Relaxed structures: CaY2Pt2Au

In CaY2Pt2Au, every Pt atom was replaced by Cu, Zn or Ag. Each began in the structure of CaY2Pt2Au, and the atoms and the lattice relaxed within its symmetry.

CaY2Pt2Au (I4mm), relaxed in OFR2 (VASP):
{"group": "I4mm", "cell": {"a": 4.923, "c": 21.169}, "sites": [["Au", "2a", 0, 0, 0.2477], ["Au", "2a", 0, 0, 0.9153], ["Ca", "4b", 0, 0.5, 0.0018], ["Pt", "2a", 0, 0, 0.0911], ["Pt", "2a", 0, 0, 0.405], ["Pt", "2a", 0, 0, 0.5917], ["Pt", "2a", 0, 0, 0.7511], ["Y", "4b", 0, 0.5, 0.164], ["Y", "4b", 0, 0.5, 0.3333]]}

CaY2Pt2Au (I4mm), relaxed in r2SCAN+D3(BJ)-ATM (our DFT code):
{"group": "I4mm", "cell": {"a": 4.943, "c": 21.227}, "sites": [["Au", "2a", 0, 0, 0.2477], ["Au", "2a", 0, 0, 0.916], ["Ca", "4b", 0, 0.5, 0.0018], ["Pt", "2a", 0, 0, 0.0905], ["Pt", "2a", 0, 0, 0.4057], ["Pt", "2a", 0, 0, 0.591], ["Pt", "2a", 0, 0, 0.751], ["Y", "4b", 0, 0.5, 0.1638], ["Y", "4b", 0, 0.5, 0.3335]]}

CaY2Cu2Au (I4mm), relaxed in PBEsol (our DFT code):
{"group": "I4mm", "cell": {"a": 4.936, "c": 21.038}, "sites": [["Au", "2a", 0, 0, 0.2511], ["Au", "2a", 0, 0, 0.9102], ["Ca", "4b", 0, 0.5, 0.0014], ["Cu", "2a", 0, 0, 0.0916], ["Cu", "2a", 0, 0, 0.4076], ["Cu", "2a", 0, 0, 0.595], ["Cu", "2a", 0, 0, 0.7451], ["Y", "4b", 0, 0.5, 0.1655], ["Y", "4b", 0, 0.5, 0.3328]]}

CaY2Cu2Au (I4mm), relaxed in r2SCAN+D3(BJ)-ATM (our DFT code):
{"group": "I4mm", "cell": {"a": 4.963, "c": 21.149}, "sites": [["Au", "2a", 0, 0, 0.2512], ["Au", "2a", 0, 0, 0.9106], ["Ca", "4b", 0, 0.5, 0.0014], ["Cu", "2a", 0, 0, 0.0911], ["Cu", "2a", 0, 0, 0.4083], ["Cu", "2a", 0, 0, 0.5945], ["Cu", "2a", 0, 0, 0.745], ["Y", "4b", 0, 0.5, 0.1654], ["Y", "4b", 0, 0.5, 0.333]]}

CaY2Cu2Au (I4mm), relaxed in HSE06 (our DFT code):
{"group": "I4mm", "cell": {"a": 5.032, "c": 21.439}, "sites": [["Au", "2a", 0, 0, 0.2517], ["Au", "2a", 0, 0, 0.908], ["Ca", "4b", 0, 0.5, 0.0008], ["Cu", "2a", 0, 0, 0.0919], ["Cu", "2a", 0, 0, 0.4075], ["Cu", "2a", 0, 0, 0.5955], ["Cu", "2a", 0, 0, 0.7456], ["Y", "4b", 0, 0.5, 0.1665], ["Y", "4b", 0, 0.5, 0.3326]]}

CaY2Zn2Au (I4mm), relaxed in PBEsol (our DFT code):
{"group": "I4mm", "cell": {"a": 5.034, "c": 21.293}, "sites": [["Au", "2a", 0, 0, 0.251], ["Au", "2a", 0, 0, 0.907], ["Ca", "4b", 0, 0.5, 0.0002], ["Y", "4b", 0, 0.5, 0.1674], ["Y", "4b", 0, 0.5, 0.3329], ["Zn", "2a", 0, 0, 0.0894], ["Zn", "2a", 0, 0, 0.4143], ["Zn", "2a", 0, 0, 0.5891], ["Zn", "2a", 0, 0, 0.7482]]}

CaY2Zn2Au (I4mm), relaxed in r2SCAN+D3(BJ)-ATM (our DFT code):
{"group": "I4mm", "cell": {"a": 5.062, "c": 21.417}, "sites": [["Au", "2a", 0, 0, 0.2511], ["Au", "2a", 0, 0, 0.9075], ["Ca", "4b", 0, 0.5, 0.0002], ["Y", "4b", 0, 0.5, 0.1671], ["Y", "4b", 0, 0.5, 0.3331], ["Zn", "2a", 0, 0, 0.0892], ["Zn", "2a", 0, 0, 0.4149], ["Zn", "2a", 0, 0, 0.5885], ["Zn", "2a", 0, 0, 0.7482]]}

CaY2Zn2Au (I4mm), relaxed in HSE06 (our DFT code):
{"group": "I4mm", "cell": {"a": 5.122, "c": 21.74}, "sites": [["Au", "2a", 0, 0, 0.251], ["Au", "2a", 0, 0, 0.9052], ["Ca", "4b", 0, 0.5, 0.4999], ["Y", "4b", 0, 0.5, 0.1683], ["Y", "4b", 0, 0.5, 0.3324], ["Zn", "2a", 0, 0, 0.0908], ["Zn", "2a", 0, 0, 0.4134], ["Zn", "2a", 0, 0, 0.5898], ["Zn", "2a", 0, 0, 0.7487]]}

CaY2Ag2Au (I4mm), relaxed in PBEsol (our DFT code):
{"group": "I4mm", "cell": {"a": 5.058, "c": 21.671}, "sites": [["Ag", "2a", 0, 0, 0.0897], ["Ag", "2a", 0, 0, 0.4119], ["Ag", "2a", 0, 0, 0.5903], ["Ag", "2a", 0, 0, 0.749], ["Au", "2a", 0, 0, 0.2515], ["Au", "2a", 0, 0, 0.9061], ["Ca", "4b", 0, 0.5, 0.499], ["Y", "4b", 0, 0.5, 0.1686], ["Y", "4b", 0, 0.5, 0.3331]]}

CaY2Ag2Au (I4mm), relaxed in OFR2 (VASP):
{"group": "I4mm", "cell": {"a": 5.067, "c": 21.694}, "sites": [["Ag", "2a", 0, 0, 0.0899], ["Ag", "2a", 0, 0, 0.4119], ["Ag", "2a", 0, 0, 0.5905], ["Ag", "2a", 0, 0, 0.7487], ["Au", "2a", 0, 0, 0.2517], ["Au", "2a", 0, 0, 0.9058], ["Ca", "4b", 0, 0.5, 0.499], ["Y", "4b", 0, 0.5, 0.1687], ["Y", "4b", 0, 0.5, 0.3331]]}

CaY2Ag2Au (I4mm), relaxed in r2SCAN+D3(BJ)-ATM (our DFT code):
{"group": "I4mm", "cell": {"a": 5.089, "c": 21.791}, "sites": [["Ag", "2a", 0, 0, 0.089], ["Ag", "2a", 0, 0, 0.4128], ["Ag", "2a", 0, 0, 0.5896], ["Ag", "2a", 0, 0, 0.7488], ["Au", "2a", 0, 0, 0.2517], ["Au", "2a", 0, 0, 0.9065], ["Ca", "4b", 0, 0.5, 0.4989], ["Y", "4b", 0, 0.5, 0.1686], ["Y", "4b", 0, 0.5, 0.3333]]}

CaY2Ag2Au (I4mm), relaxed in HSE06 (our DFT code):
{"group": "I4mm", "cell": {"a": 5.15, "c": 22.051}, "sites": [["Ag", "2a", 0, 0, 0.0903], ["Ag", "2a", 0, 0, 0.4115], ["Ag", "2a", 0, 0, 0.591], ["Ag", "2a", 0, 0, 0.7491], ["Au", "2a", 0, 0, 0.2517], ["Au", "2a", 0, 0, 0.9044], ["Ca", "4b", 0, 0.5, 0.4987], ["Y", "4b", 0, 0.5, 0.1695], ["Y", "4b", 0, 0.5, 0.3329]]}

CaY2Ag2Au (I4mm), relaxed in LDA (SIESTA):
{"group": "I4mm", "cell": {"a": 4.984, "c": 21.327}, "sites": [["Ag", "2a", 0, 0, 0.0887], ["Ag", "2a", 0, 0, 0.4125], ["Ag", "2a", 0, 0, 0.589], ["Ag", "2a", 0, 0, 0.7493], ["Au", "2a", 0, 0, 0.2513], ["Au", "2a", 0, 0, 0.9076], ["Ca", "4b", 0, 0.5, 0.4992], ["Y", "4b", 0, 0.5, 0.1682], ["Y", "4b", 0, 0.5, 0.3334]]}

CaY2Cu2Au (I4mm), held on the lattice of CaY2Pt2Au, relaxed in r2SCAN (our DFT code):
{"group": "I4mm", "cell": {"a": 4.962, "c": 21.332}, "sites": [["Au", "2a", 0, 0, 0.2513], ["Au", "2a", 0, 0, 0.9103], ["Ca", "4b", 0, 0.5, 0.0013], ["Cu", "2a", 0, 0, 0.0913], ["Cu", "2a", 0, 0, 0.4081], ["Cu", "2a", 0, 0, 0.5946], ["Cu", "2a", 0, 0, 0.745], ["Y", "4b", 0, 0.5, 0.1655], ["Y", "4b", 0, 0.5, 0.3328]]}

CaY2Cu2Au (I4mm), held on the lattice of CaY2Pt2Au, relaxed in PBEsol (our DFT code):
{"group": "I4mm", "cell": {"a": 4.917, "c": 21.123}, "sites": [["Au", "2a", 0, 0, 0.251], ["Au", "2a", 0, 0, 0.9104], ["Ca", "4b", 0, 0.5, 0.0014], ["Cu", "2a", 0, 0, 0.0914], ["Cu", "2a", 0, 0, 0.4079], ["Cu", "2a", 0, 0, 0.5945], ["Cu", "2a", 0, 0, 0.7452], ["Y", "4b", 0, 0.5, 0.1655], ["Y", "4b", 0, 0.5, 0.3328]]}

CaY2Cu2Au (I4mm), held on the lattice of CaY2Pt2Au, relaxed in r2SCAN+D3(BJ)-ATM (our DFT code):
{"group": "I4mm", "cell": {"a": 4.944, "c": 21.224}, "sites": [["Au", "2a", 0, 0, 0.2512], ["Au", "2a", 0, 0, 0.9108], ["Ca", "4b", 0, 0.5, 0.0014], ["Cu", "2a", 0, 0, 0.0908], ["Cu", "2a", 0, 0, 0.4086], ["Cu", "2a", 0, 0, 0.5941], ["Cu", "2a", 0, 0, 0.7451], ["Y", "4b", 0, 0.5, 0.1653], ["Y", "4b", 0, 0.5, 0.3329]]}

CaY2Cu2Au (I4mm), held on the lattice of CaY2Pt2Au, relaxed in HSE06 (our DFT code):
{"group": "I4mm", "cell": {"a": 4.976, "c": 21.429}, "sites": [["Au", "2a", 0, 0, 0.2515], ["Au", "2a", 0, 0, 0.9091], ["Ca", "4b", 0, 0.5, 0.001], ["Cu", "2a", 0, 0, 0.091], ["Cu", "2a", 0, 0, 0.4086], ["Cu", "2a", 0, 0, 0.5942], ["Cu", "2a", 0, 0, 0.7459], ["Y", "4b", 0, 0.5, 0.1663], ["Y", "4b", 0, 0.5, 0.3326]]}
